Relaxed structures: MgCd4O5

Biaxial strain was applied to MgCd4O5 in the (100) plane. Positive strain is tensile. Indices refer to the conventional cell of the ordered crystal (I4/m). On the cubic axes of the simpler crystal in which Mg and Cd aren't told apart, (100) is of the type {310}. The atoms and the rest of the lattice relaxed, so that the only stress is the imposed one.

MgCd4O5 (I4/m), -2% biaxial strain in the (100) plane, relaxed in HSE06:
{"group": "C2/m", "cell": {"a": 10.344, "b": 4.528, "c": 7.168, "beta": 133.7}, "sites": [["Cd", "4i", 0.0993, 0.5, 0.8016], ["Cd", "4i", 0.2023, 0, 0.6045], ["Mg", "2a", 0, 0, 0], ["O", "2b", 0, 0.5, 0], ["O", "4i", 0.0864, 0, 0.8034], ["O", "4i", 0.2223, 0.5, 0.6356]]}

MgCd4O5 (I4/m), -2% biaxial strain in the (100) plane, relaxed in PBEsol:
{"group": "C2/m", "cell": {"a": 10.332, "b": 4.517, "c": 7.152, "beta": 133.77}, "sites": [["Cd", "4i", 0.0981, 0.5, 0.3968], ["Cd", "4i", 0.2019, 0, 0.7985], ["Mg", "2a", 0, 0, 0], ["O", "2b", 0, 0.5, 0], ["O", "4i", 0.087, 0, 0.3699], ["O", "4i", 0.2222, 0.5, 0.8097]]}

MgCd4O5 (I4/m), -2% biaxial strain in the (100) plane, relaxed in r2SCAN:
{"group": "C2/m", "cell": {"a": 10.356, "b": 4.531, "c": 7.168, "beta": 133.8}, "sites": [["Cd", "4i", 0.0984, 0.5, 0.8001], ["Cd", "4i", 0.202, 0, 0.6051], ["Mg", "2a", 0, 0, 0], ["O", "2b", 0, 0.5, 0], ["O", "4i", 0.0867, 0, 0.8044], ["O", "4i", 0.2226, 0.5, 0.6353]]}

MgCd4O5 (I4/m), -1% biaxial strain in the (100) plane, relaxed in HSE06:
{"group": "C2/m", "cell": {"a": 10.338, "b": 4.574, "c": 7.241, "beta": 134.34}, "sites": [["Cd", "4i", 0.0988, 0.5, 0.8009], ["Cd", "4i", 0.2021, 0, 0.6041], ["Mg", "2a", 0, 0, 0], ["O", "2b", 0, 0.5, 0], ["O", "4i", 0.087, 0, 0.8049], ["O", "4i", 0.2204, 0.5, 0.6332]]}

MgCd4O5 (I4/m), -1% biaxial strain in the (100) plane, relaxed in PBEsol:
{"group": "C2/m", "cell": {"a": 10.324, "b": 4.563, "c": 7.225, "beta": 134.39}, "sites": [["Cd", "4i", 0.0977, 0.5, 0.7991], ["Cd", "4i", 0.2016, 0, 0.6046], ["Mg", "2a", 0, 0, 0], ["O", "2b", 0, 0.5, 0], ["O", "4i", 0.0877, 0, 0.8055], ["O", "4i", 0.2203, 0.5, 0.6324]]}

MgCd4O5 (I4/m), -1% biaxial strain in the (100) plane, relaxed in r2SCAN:
{"group": "C2/m", "cell": {"a": 10.344, "b": 4.577, "c": 7.242, "beta": 134.39}, "sites": [["Cd", "4i", 0.098, 0.5, 0.7996], ["Cd", "4i", 0.2018, 0, 0.6045], ["Mg", "2a", 0, 0, 0], ["O", "2b", 0, 0.5, 0], ["O", "4i", 0.0874, 0, 0.8059], ["O", "4i", 0.2208, 0.5, 0.6331]]}

MgCd4O5 (I4/m), +1% biaxial strain in the (100) plane, relaxed in HSE06:
{"group": "C2/m", "cell": {"a": 10.327, "b": 4.666, "c": 7.241, "beta": 134.33}, "sites": [["Cd", "4i", 0.0989, 0.5, 0.8007], ["Cd", "4i", 0.2018, 0, 0.6037], ["Mg", "2a", 0, 0, 0], ["O", "2b", 0, 0.5, 0], ["O", "4i", 0.0875, 0, 0.8048], ["O", "4i", 0.2197, 0.5, 0.6321]]}

MgCd4O5 (I4/m), +1% biaxial strain in the (100) plane, relaxed in PBEsol:
{"group": "C2/m", "cell": {"a": 10.312, "b": 4.656, "c": 7.224, "beta": 134.37}, "sites": [["Cd", "4i", 0.0977, 0.5, 0.7988], ["Cd", "4i", 0.2013, 0, 0.6043], ["Mg", "2a", 0, 0, 0], ["O", "2b", 0, 0.5, 0], ["O", "4i", 0.0881, 0, 0.8054], ["O", "4i", 0.2195, 0.5, 0.6311]]}

MgCd4O5 (I4/m), +1% biaxial strain in the (100) plane, relaxed in r2SCAN:
{"group": "C2/m", "cell": {"a": 10.336, "b": 4.67, "c": 7.243, "beta": 134.38}, "sites": [["Cd", "4i", 0.0981, 0.5, 0.7994], ["Cd", "4i", 0.2015, 0, 0.6042], ["Mg", "2a", 0, 0, 0], ["O", "2b", 0, 0.5, 0], ["O", "4i", 0.0878, 0, 0.8058], ["O", "4i", 0.2201, 0.5, 0.632]]}

MgCd4O5 (I4/m), +2% biaxial strain in the (100) plane, relaxed in HSE06:
{"group": "C2/m", "cell": {"a": 10.308, "b": 4.712, "c": 7.172, "beta": 133.64}, "sites": [["Cd", "4i", 0.0995, 0.5, 0.8013], ["Cd", "4i", 0.2016, 0, 0.6037], ["Mg", "2a", 0, 0, 0], ["O", "2b", 0, 0.5, 0], ["O", "4i", 0.0875, 0, 0.8036], ["O", "4i", 0.2207, 0.5, 0.633]]}

MgCd4O5 (I4/m), +2% biaxial strain in the (100) plane, relaxed in PBEsol:
{"group": "C2/m", "cell": {"a": 10.302, "b": 4.702, "c": 7.155, "beta": 133.73}, "sites": [["Cd", "4i", 0.0982, 0.5, 0.799], ["Cd", "4i", 0.2012, 0, 0.6045], ["Mg", "2a", 0, 0, 0], ["O", "2b", 0, 0.5, 0], ["O", "4i", 0.088, 0, 0.804], ["O", "4i", 0.2205, 0.5, 0.6319]]}

MgCd4O5 (I4/m), +2% biaxial strain in the (100) plane, relaxed in r2SCAN:
{"group": "C2/m", "cell": {"a": 10.326, "b": 4.716, "c": 7.176, "beta": 133.73}, "sites": [["Cd", "4i", 0.0986, 0.5, 0.7998], ["Cd", "4i", 0.2014, 0, 0.6044], ["Mg", "2a", 0, 0, 0], ["O", "2b", 0, 0.5, 0], ["O", "4i", 0.0878, 0, 0.8045], ["O", "4i", 0.221, 0.5, 0.6328]]}

MgCd4O5 (I4/m), +2% biaxial strain in the (100) plane, other dimensions held, relaxed in HSE06:
{"group": "C2/m", "cell": {"a": 10.448, "b": 4.712, "c": 7.314, "beta": 134.43}, "sites": [["Cd", "4i", 0.0997, 0.5, 0.3976], ["Cd", "4i", 0.2019, 0, 0.8008], ["Mg", "2a", 0, 0, 0], ["O", "2b", 0, 0.5, 0], ["O", "4i", 0.087, 0, 0.3698], ["O", "4i", 0.2193, 0.5, 0.8065]]}

MgCd4O5 (I4/m), +2% biaxial strain in the (100) plane, other dimensions held, relaxed in PBEsol:
{"group": "C2/m", "cell": {"a": 10.425, "b": 4.702, "c": 7.298, "beta": 134.43}, "sites": [["Cd", "4i", 0.0984, 0.5, 0.397], ["Cd", "4i", 0.2014, 0, 0.7991], ["Mg", "2a", 0, 0, 0], ["O", "2b", 0, 0.5, 0], ["O", "4i", 0.0876, 0, 0.3708], ["O", "4i", 0.2191, 0.5, 0.807]]}

MgCd4O5 (I4/m), +2% biaxial strain in the (100) plane, other dimensions held, relaxed in r2SCAN:
{"group": "C2/m", "cell": {"a": 10.449, "b": 4.716, "c": 7.315, "beta": 134.43}, "sites": [["Cd", "4i", 0.0988, 0.5, 0.3972], ["Cd", "4i", 0.2017, 0, 0.7997], ["Mg", "2a", 0, 0, 0], ["O", "2b", 0, 0.5, 0], ["O", "4i", 0.0874, 0, 0.3698], ["O", "4i", 0.2197, 0.5, 0.8074]]}
